Crystal record: EuCu10P4 (C2/m)

The starting structure is that of BaCu10P4 (C2/m), with Ba replaced by Eu.

Method
VASP relaxed the atoms and the lattice in PBE+U, with PBE PAW potentials (P, Cu, Eu), a 520 eV cutoff, Gaussian smearing of 0.1 eV, U = 6 eV on Eu f and 7×3×7 k-points along the computed cell's own vectors. The spins are collinear and spin–orbit coupling is left out, so no moment has an orbital part. An atom's moment is the part within a sphere round it, so the atoms' moments needn't add up to the cell's. In a test, a search of spin orders like the one below ended with antiparallel spins for three in four known antiferromagnets, and with parallel ones for seven in eight ferromagnets.

Computing times, on virtual CPUs of a shared server
Method | k-points | Work | Runs | Total CPU time
PBE+U (VASP) | 7×3×7 | 1 cell of 30 atoms, relaxed | 4 | 67 h
A total includes any relaxation, mostly from another method's geometry, and further runs for band edges, spin states, other properties or references, whose cells and meshes can differ.

The PBE+U formation energy is against the pure elements, each relaxed by the same method, and has no fitted corrections. In a test on known compounds, such values lay typically 0.05 eV per atom from measured enthalpies, and over 0.18 in one case of ten. It doesn't show whether the crystal is stable against other compounds.

Structure
The crystal is monoclinic (C2/m). Its 30-atom cell in fractional coordinates:
a, b, c = 3.843, 9.569, 11.764 Å; α, β, γ = 93.9°, 99.4°, 90°
P 0.389 0.9652 0.7781
P 0.38 0.4879 0.7601
P 0.2532 0.1895 0.5063
P 0.62 0.5121 0.2399
P 0.611 0.0348 0.2219
P 0.0099 0.7431 0.0199
P 0.7468 0.8105 0.4937
P 0.9901 0.2569 0.9801
Cu 0.8447 0.8506 0.6894
Cu 0.0505 0.075 0.1011
Cu 0.7214 0.5695 0.4428
Cu 0.9495 0.925 0.8989
Cu 0.7186 0.3026 0.4372
Cu 0.8334 0.5695 0.6668
Cu 0.2786 0.4305 0.5572
Cu 0.4033 0.7257 0.8066
Cu 0.4716 0.1154 0.9431
Cu 0.0558 0.4468 0.1117
Cu 0.2859 0.9669 0.5719
Cu 0.1553 0.1494 0.3106
Cu 0.1666 0.4305 0.3332
Cu 0.2814 0.6974 0.5628
Cu 0.5328 0.621 0.0655
Cu 0.5284 0.8846 0.0569
Cu 0.5967 0.2743 0.1934
Cu 0.4672 0.379 0.9345
Cu 0.9442 0.5532 0.8883
Cu 0.7141 0.0331 0.4281
Eu 0.858 0.2161 0.7161
Eu 0.142 0.7839 0.2839

Spin moments in μB, in the same order of atoms:
PBE+U: −0.01 −0.01 −0.02 −0.01 −0.01 −0.01 −0.02 −0.01 −0.01 0.00 0.00 0.00 0.00 0.00 0.00 0.00 0.00 0.00 −0.01 −0.01 0.00 0.00 0.00 0.00 0.00 0.00 0.00 −0.01 6.71 6.71

Results
Property | Method and value
Net spin moment of the 30-atom cell | PBE+U gives 13.94 μB
Formation energy | PBE+U gives −0.253 eV/atom
Volume | PBE+U gives 14.19 Å³ per atom

In PBE+U the state given has parallel spins, and no gap or one of under 0.1 eV. Its spins started with sizes of 7 μB on Eu. The crystal was first relaxed from a start with parallel spins, and one other pattern of signs was then tried at that geometry. The first state is the one given. The other had antiparallel spins that cancel, and lay within 1 meV per atom of Eu of it, above or below. So small a difference leaves the true order open. The relaxation kept the symmetry of the atoms and their starting spins. Any distortions of under 0.02 Å were then averaged out.